Crystal record: LaZrCo2SiGe (P2/m)

This crystal was derived from LaZrNi2Ge2 (P-3m1) by replacing Ni by Co, then making a 1 + 1 superlattice of Ge and Si (11-20) planes (on the ordered crystal's own axes).

r2SCAN: meta-GGA DFT (VASP), gave the structure
HSE06: hybrid DFT (VASP), at the r2SCAN geometry
PBEsol: plane-wave DFT (VASP), relaxed for itself
MACE-MPA-0: machine-learned potential, relaxed for itself

Computing times, on virtual CPUs of a shared Intel Xeon server
Method | k-points | One run
r2SCAN (VASP) | 7×4×4 | 5.6 min on 12 CPUs
PBEsol (VASP) | 7×4×4 | 3.5 min on 4 CPUs
v2-sregTM (VASP) | 7×4×4 | 5.5 min on 8 CPUs
HSE06 (VASP) | 8×4×4 | 2 h on 16 CPUs
MACE-MPA-0 | n/a | under 1 s on 1 CPU
One run is the wall time to compute the 12-atom cell from scratch, at fixed geometry with those k-points, plus any analysis of its bands, orbitals and charges, which differs between methods. HSE06 (VASP) takes its exact exchange from every second k-point along each axis.

The properties listed below are for a state with no moment on Co. HSE06 tends to make a metal's bands too wide and its moments too large, so a GGA is often nearer to measurement. The density of states is a broadened average over interpolated bands, and can be 20% or more from the value at the Fermi level itself.

Method | Formation energy (eV/atom) | Volume per atom (Å³) | Bulk modulus (GPa) | Density of states within 0.4 eV of E_F (states/eV per atom)
r2SCAN | −0.646 | 18.09 | n/a | 0.65
HSE06 | n/a | n/a | n/a | 0.42
PBEsol | −0.724 | 17.54 | n/a | 0.76
MACE-MPA-0 | −0.672 | 18.30 | 111 | n/a

It has no band gap in r2SCAN, and the states at the Fermi level are mainly Co d. It has none in HSE06 either. r2SCAN in the program GPAW has no result, as it didn't converge within the allowed steps.

At 0 K, MACE-MPA-0 finds no imaginary vibration in a supercell of 24 atoms.

The crystal is monoclinic (P2/m). Its primitive cell in extended XYZ format, in Å:
12
Lattice="0 0 4.1876 7.1387 0.004 0 0.0041 7.2601 0" pbc="T T T"
Co 4.42 4.809 0
Co 4.475 1.253 2.094
Co 2.723 2.455 0
Co 2.668 6.011 2.094
Si 2.042 4.842 0
Si 5.101 2.422 0
Ge 1.987 1.208 2.094
Ge 5.156 6.056 2.094
Zr 3.569 0.002 0
Zr 3.571 3.632 2.094
La 0 0 0
La 0.002 3.63 2.094